Relaxed structures: SnGe7Si4

In SnGe7Si4, every Si atom was replaced by C or Pb. Each began in the structure of SnGe7Si4, and the atoms and the lattice relaxed within its symmetry.

SnGe7Si4 (P3m1), relaxed in r2SCAN (our DFT code):
{"group": "P3m1", "cell": {"a": 3.991, "c": 19.803}, "sites": [["Ge", "1b", "1/3", "2/3", 0.3074], ["Ge", "1b", "1/3", "2/3", 0.8547], ["Ge", "1b", "1/3", "2/3", 0.9796], ["Ge", "1c", "2/3", "1/3", 0.0214], ["Ge", "1c", "2/3", "1/3", 0.1462], ["Ge", "1c", "2/3", "1/3", 0.35], ["Ge", "1c", "2/3", "1/3", 0.693], ["Si", "1b", "1/3", "2/3", 0.1854], ["Si", "1b", "1/3", "2/3", 0.6535], ["Si", "1c", "2/3", "1/3", 0.4711], ["Si", "1c", "2/3", "1/3", 0.8155], ["Sn", "1b", "1/3", "2/3", 0.5222]]}

SnGe7Si4 (P3m1), relaxed in PBEsol (our DFT code):
{"group": "P3m1", "cell": {"a": 3.985, "c": 19.77}, "sites": [["Ge", "1b", "1/3", "2/3", 0.3072], ["Ge", "1b", "1/3", "2/3", 0.8544], ["Ge", "1b", "1/3", "2/3", 0.9794], ["Ge", "1c", "2/3", "1/3", 0.0213], ["Ge", "1c", "2/3", "1/3", 0.1462], ["Ge", "1c", "2/3", "1/3", 0.3499], ["Ge", "1c", "2/3", "1/3", 0.6931], ["Si", "1b", "1/3", "2/3", 0.1852], ["Si", "1b", "1/3", "2/3", 0.6538], ["Si", "1c", "2/3", "1/3", 0.471], ["Si", "1c", "2/3", "1/3", 0.8155], ["Sn", "1b", "1/3", "2/3", 0.5228]]}

SnGe7Si4 (P3m1), relaxed in BLYP (VASP):
{"group": "P3m1", "cell": {"a": 4.118, "c": 20.402}, "sites": [["Ge", "1b", "1/3", "2/3", 0.3079], ["Ge", "1b", "1/3", "2/3", 0.8536], ["Ge", "1b", "1/3", "2/3", 0.9792], ["Ge", "1c", "2/3", "1/3", 0.0214], ["Ge", "1c", "2/3", "1/3", 0.147], ["Ge", "1c", "2/3", "1/3", 0.3511], ["Ge", "1c", "2/3", "1/3", 0.6924], ["Si", "1b", "1/3", "2/3", 0.1861], ["Si", "1b", "1/3", "2/3", 0.6529], ["Si", "1c", "2/3", "1/3", 0.472], ["Si", "1c", "2/3", "1/3", 0.8146], ["Sn", "1b", "1/3", "2/3", 0.5218]]}

SnGe7Si4 (P3m1), relaxed in r2SCAN+rVV10 (our DFT code):
{"group": "P3m1", "cell": {"a": 3.978, "c": 19.755}, "sites": [["Ge", "1b", "1/3", "2/3", 0.3073], ["Ge", "1b", "1/3", "2/3", 0.8548], ["Ge", "1b", "1/3", "2/3", 0.9796], ["Ge", "1c", "2/3", "1/3", 0.0214], ["Ge", "1c", "2/3", "1/3", 0.1461], ["Ge", "1c", "2/3", "1/3", 0.3499], ["Ge", "1c", "2/3", "1/3", 0.6931], ["Si", "1b", "1/3", "2/3", 0.1853], ["Si", "1b", "1/3", "2/3", 0.6536], ["Si", "1c", "2/3", "1/3", 0.4709], ["Si", "1c", "2/3", "1/3", 0.8155], ["Sn", "1b", "1/3", "2/3", 0.5224]]}

SnGe7Si4 (P3m1), relaxed in HSE06 (our DFT code):
{"group": "P3m1", "cell": {"a": 3.994, "c": 19.815}, "sites": [["Ge", "1b", "1/3", "2/3", 0.3079], ["Ge", "1b", "1/3", "2/3", 0.8544], ["Ge", "1b", "1/3", "2/3", 0.9794], ["Ge", "1c", "2/3", "1/3", 0.0215], ["Ge", "1c", "2/3", "1/3", 0.1465], ["Ge", "1c", "2/3", "1/3", 0.3504], ["Ge", "1c", "2/3", "1/3", 0.6926], ["Si", "1b", "1/3", "2/3", 0.1858], ["Si", "1b", "1/3", "2/3", 0.653], ["Si", "1c", "2/3", "1/3", 0.4716], ["Si", "1c", "2/3", "1/3", 0.815], ["Sn", "1b", "1/3", "2/3", 0.522]]}

SnGe7Si4 (P3m1), relaxed in HISS (our DFT code):
{"group": "P3m1", "cell": {"a": 3.969, "c": 19.703}, "sites": [["Ge", "1b", "1/3", "2/3", 0.3078], ["Ge", "1b", "1/3", "2/3", 0.8547], ["Ge", "1b", "1/3", "2/3", 0.9795], ["Ge", "1c", "2/3", "1/3", 0.0215], ["Ge", "1c", "2/3", "1/3", 0.1463], ["Ge", "1c", "2/3", "1/3", 0.3502], ["Ge", "1c", "2/3", "1/3", 0.6927], ["Si", "1b", "1/3", "2/3", 0.1857], ["Si", "1b", "1/3", "2/3", 0.6531], ["Si", "1c", "2/3", "1/3", 0.4715], ["Si", "1c", "2/3", "1/3", 0.8152], ["Sn", "1b", "1/3", "2/3", 0.5219]]}

SnGe7Si4 (P3m1), relaxed in WC (SIESTA):
{"group": "P3m1", "cell": {"a": 4.02, "c": 19.9}, "sites": [["Ge", "1b", "1/3", "2/3", 0.3074], ["Ge", "1b", "1/3", "2/3", 0.8541], ["Ge", "1b", "1/3", "2/3", 0.9793], ["Ge", "1c", "2/3", "1/3", 0.0215], ["Ge", "1c", "2/3", "1/3", 0.1466], ["Ge", "1c", "2/3", "1/3", 0.3502], ["Ge", "1c", "2/3", "1/3", 0.6928], ["Si", "1b", "1/3", "2/3", 0.1854], ["Si", "1b", "1/3", "2/3", 0.6535], ["Si", "1c", "2/3", "1/3", 0.4715], ["Si", "1c", "2/3", "1/3", 0.8153], ["Sn", "1b", "1/3", "2/3", 0.5226]]}

SnGe7C4 (P3m1), relaxed in PBEsol (our DFT code):
{"group": "P3m1", "cell": {"a": 3.504, "c": 17.859}, "sites": [["C", "1b", "1/3", "2/3", 0.1988], ["C", "1b", "1/3", "2/3", 0.6484], ["C", "1c", "2/3", "1/3", 0.483], ["C", "1c", "2/3", "1/3", 0.7939], ["Ge", "1b", "1/3", "2/3", 0.3101], ["Ge", "1b", "1/3", "2/3", 0.8269], ["Ge", "1b", "1/3", "2/3", 0.9642], ["Ge", "1c", "2/3", "1/3", 0.0285], ["Ge", "1c", "2/3", "1/3", 0.1654], ["Ge", "1c", "2/3", "1/3", 0.373], ["Ge", "1c", "2/3", "1/3", 0.682], ["Sn", "1b", "1/3", "2/3", 0.5257]]}

SnGe7C4 (P3m1), relaxed in BLYP (VASP):
{"group": "P3m1", "cell": {"a": 3.634, "c": 18.314}, "sites": [["C", "1b", "1/3", "2/3", 0.2], ["C", "1b", "1/3", "2/3", 0.6473], ["C", "1c", "2/3", "1/3", 0.4824], ["C", "1c", "2/3", "1/3", 0.7936], ["Ge", "1b", "1/3", "2/3", 0.3114], ["Ge", "1b", "1/3", "2/3", 0.8274], ["Ge", "1b", "1/3", "2/3", 0.9661], ["Ge", "1c", "2/3", "1/3", 0.0273], ["Ge", "1c", "2/3", "1/3", 0.166], ["Ge", "1c", "2/3", "1/3", 0.3721], ["Ge", "1c", "2/3", "1/3", 0.6818], ["Sn", "1b", "1/3", "2/3", 0.5246]]}

SnGe7C4 (P3m1), relaxed in r2SCAN+rVV10 (our DFT code):
{"group": "P3m1", "cell": {"a": 3.51, "c": 17.788}, "sites": [["C", "1b", "1/3", "2/3", 0.1984], ["C", "1b", "1/3", "2/3", 0.6484], ["C", "1c", "2/3", "1/3", 0.4825], ["C", "1c", "2/3", "1/3", 0.7947], ["Ge", "1b", "1/3", "2/3", 0.3101], ["Ge", "1b", "1/3", "2/3", 0.8286], ["Ge", "1b", "1/3", "2/3", 0.9656], ["Ge", "1c", "2/3", "1/3", 0.0276], ["Ge", "1c", "2/3", "1/3", 0.1643], ["Ge", "1c", "2/3", "1/3", 0.3721], ["Ge", "1c", "2/3", "1/3", 0.6826], ["Sn", "1b", "1/3", "2/3", 0.5251]]}

SnGe7C4 (P3m1), relaxed in HSE06 (our DFT code):
{"group": "P3m1", "cell": {"a": 3.515, "c": 17.784}, "sites": [["C", "1b", "1/3", "2/3", 0.1985], ["C", "1b", "1/3", "2/3", 0.6482], ["C", "1c", "2/3", "1/3", 0.4831], ["C", "1c", "2/3", "1/3", 0.7944], ["Ge", "1b", "1/3", "2/3", 0.3102], ["Ge", "1b", "1/3", "2/3", 0.8283], ["Ge", "1b", "1/3", "2/3", 0.9658], ["Ge", "1c", "2/3", "1/3", 0.0273], ["Ge", "1c", "2/3", "1/3", 0.1643], ["Ge", "1c", "2/3", "1/3", 0.3724], ["Ge", "1c", "2/3", "1/3", 0.6824], ["Sn", "1b", "1/3", "2/3", 0.5251]]}

SnGe7Pb4 (P3m1), unstable to distortion according to a learned potential, relaxed in r2SCAN (our DFT code):
{"group": "P3m1", "cell": {"a": 4.341, "c": 21.87}, "sites": [["Ge", "1b", "1/3", "2/3", 0.3047], ["Ge", "1b", "1/3", "2/3", 0.8724], ["Ge", "1b", "1/3", "2/3", 0.9858], ["Ge", "1c", "2/3", "1/3", 0.0194], ["Ge", "1c", "2/3", "1/3", 0.1328], ["Ge", "1c", "2/3", "1/3", 0.3367], ["Ge", "1c", "2/3", "1/3", 0.7014], ["Pb", "1b", "1/3", "2/3", 0.1783], ["Pb", "1b", "1/3", "2/3", 0.6562], ["Pb", "1c", "2/3", "1/3", 0.4624], ["Pb", "1c", "2/3", "1/3", 0.8268], ["Sn", "1b", "1/3", "2/3", 0.5231]]}

SnGe7Pb4 (P3m1), unstable to distortion according to a learned potential, relaxed in PBEsol (our DFT code):
{"group": "P3m1", "cell": {"a": 4.322, "c": 21.83}, "sites": [["Ge", "1b", "1/3", "2/3", 0.3049], ["Ge", "1b", "1/3", "2/3", 0.8728], ["Ge", "1b", "1/3", "2/3", 0.9862], ["Ge", "1c", "2/3", "1/3", 0.0193], ["Ge", "1c", "2/3", "1/3", 0.1326], ["Ge", "1c", "2/3", "1/3", 0.3363], ["Ge", "1c", "2/3", "1/3", 0.7015], ["Pb", "1b", "1/3", "2/3", 0.1788], ["Pb", "1b", "1/3", "2/3", 0.656], ["Pb", "1c", "2/3", "1/3", 0.4619], ["Pb", "1c", "2/3", "1/3", 0.8266], ["Sn", "1b", "1/3", "2/3", 0.5232]]}

SnGe7Pb4 (P3m1), unstable to distortion according to a learned potential, relaxed in BLYP (VASP):
{"group": "P3m1", "cell": {"a": 4.534, "c": 22.69}, "sites": [["Ge", "1b", "1/3", "2/3", 0.3055], ["Ge", "1b", "1/3", "2/3", 0.8724], ["Ge", "1b", "1/3", "2/3", 0.9856], ["Ge", "1c", "2/3", "1/3", 0.0196], ["Ge", "1c", "2/3", "1/3", 0.1328], ["Ge", "1c", "2/3", "1/3", 0.3366], ["Ge", "1c", "2/3", "1/3", 0.7004], ["Pb", "1b", "1/3", "2/3", 0.1783], ["Pb", "1b", "1/3", "2/3", 0.6563], ["Pb", "1c", "2/3", "1/3", 0.4634], ["Pb", "1c", "2/3", "1/3", 0.8267], ["Sn", "1b", "1/3", "2/3", 0.5223]]}

SnGe7Pb4 (P3m1), unstable to distortion according to a learned potential, relaxed in r2SCAN+rVV10 (our DFT code):
{"group": "P3m1", "cell": {"a": 4.312, "c": 21.788}, "sites": [["Ge", "1b", "1/3", "2/3", 0.3046], ["Ge", "1b", "1/3", "2/3", 0.8725], ["Ge", "1b", "1/3", "2/3", 0.9859], ["Ge", "1c", "2/3", "1/3", 0.0194], ["Ge", "1c", "2/3", "1/3", 0.1327], ["Ge", "1c", "2/3", "1/3", 0.3366], ["Ge", "1c", "2/3", "1/3", 0.7016], ["Pb", "1b", "1/3", "2/3", 0.1785], ["Pb", "1b", "1/3", "2/3", 0.6561], ["Pb", "1c", "2/3", "1/3", 0.4621], ["Pb", "1c", "2/3", "1/3", 0.8267], ["Sn", "1b", "1/3", "2/3", 0.5233]]}

SnGe7Pb4 (P3m1), unstable to distortion according to a learned potential, relaxed in HSE06 (our DFT code):
{"group": "P3m1", "cell": {"a": 4.343, "c": 21.78}, "sites": [["Ge", "1b", "1/3", "2/3", 0.305], ["Ge", "1b", "1/3", "2/3", 0.8712], ["Ge", "1b", "1/3", "2/3", 0.9856], ["Ge", "1c", "2/3", "1/3", 0.0193], ["Ge", "1c", "2/3", "1/3", 0.1336], ["Ge", "1c", "2/3", "1/3", 0.3377], ["Ge", "1c", "2/3", "1/3", 0.7007], ["Pb", "1b", "1/3", "2/3", 0.1784], ["Pb", "1b", "1/3", "2/3", 0.6559], ["Pb", "1c", "2/3", "1/3", 0.4634], ["Pb", "1c", "2/3", "1/3", 0.8264], ["Sn", "1b", "1/3", "2/3", 0.5229]]}

SnGe7Pb4 (P3m1), unstable to distortion according to a learned potential, relaxed in HISS (our DFT code):
{"group": "P3m1", "cell": {"a": 4.314, "c": 21.542}, "sites": [["Ge", "1b", "1/3", "2/3", 0.3055], ["Ge", "1b", "1/3", "2/3", 0.8705], ["Ge", "1b", "1/3", "2/3", 0.9853], ["Ge", "1c", "2/3", "1/3", 0.0194], ["Ge", "1c", "2/3", "1/3", 0.1342], ["Ge", "1c", "2/3", "1/3", 0.3386], ["Ge", "1c", "2/3", "1/3", 0.7], ["Pb", "1b", "1/3", "2/3", 0.1787], ["Pb", "1b", "1/3", "2/3", 0.6553], ["Pb", "1c", "2/3", "1/3", 0.4645], ["Pb", "1c", "2/3", "1/3", 0.826], ["Sn", "1b", "1/3", "2/3", 0.522]]}

SnGe7Pb4 (P3m1), unstable to distortion according to a learned potential, relaxed in WC (SIESTA):
{"group": "P3m1", "cell": {"a": 4.365, "c": 21.955}, "sites": [["Ge", "1b", "1/3", "2/3", 0.3052], ["Ge", "1b", "1/3", "2/3", 0.8725], ["Ge", "1b", "1/3", "2/3", 0.9863], ["Ge", "1c", "2/3", "1/3", 0.0192], ["Ge", "1c", "2/3", "1/3", 0.133], ["Ge", "1c", "2/3", "1/3", 0.3362], ["Ge", "1c", "2/3", "1/3", 0.7011], ["Pb", "1b", "1/3", "2/3", 0.1787], ["Pb", "1b", "1/3", "2/3", 0.6561], ["Pb", "1c", "2/3", "1/3", 0.4622], ["Pb", "1c", "2/3", "1/3", 0.8265], ["Sn", "1b", "1/3", "2/3", 0.5231]]}
